Relaxed structures: PVO4

In PVO4, the spins of the V atoms were started parallel, alternating in sign from one plane of V to the next, or absent. The atoms, the lattice and the sizes of the moments relaxed in each state.

PVO4 (Cmcm), spins ferromagnetic, relaxed in r2SCAN (VASP):
{"group": "Cmcm", "cell": {"a": 5.225, "b": 7.79, "c": 6.34}, "sites": [["O", "8f", 0, 0.256, 0.5498], ["O", "8g", 0.2442, 0.0342, 0.75], ["P", "4c", 0, 0.1494, 0.75], ["V", "4b", 0, 0.5, 0]]}

PVO4 (Cmcm), spins alternating (001) planes, relaxed in r2SCAN (VASP):
{"group": "Cmcm", "cell": {"a": 5.254, "b": 7.812, "c": 6.257}, "sites": [["O", "8f", 0, 0.2563, 0.5476], ["O", "8g", 0.2424, 0.0343, 0.75], ["P", "4c", 0, 0.1495, 0.75], ["V", "4b", 0, 0.5, 0]]}

PVO4 (Cmcm), no spin, relaxed in r2SCAN (VASP):
{"group": "Cmcm", "cell": {"a": 5.466, "b": 7.866, "c": 5.621}, "sites": [["O", "8f", 0, 0.2579, 0.0286], ["O", "8g", 0.2293, 0.0297, 0.25], ["P", "4c", 0, 0.1471, 0.25], ["V", "4b", 0, 0.5, 0]]}
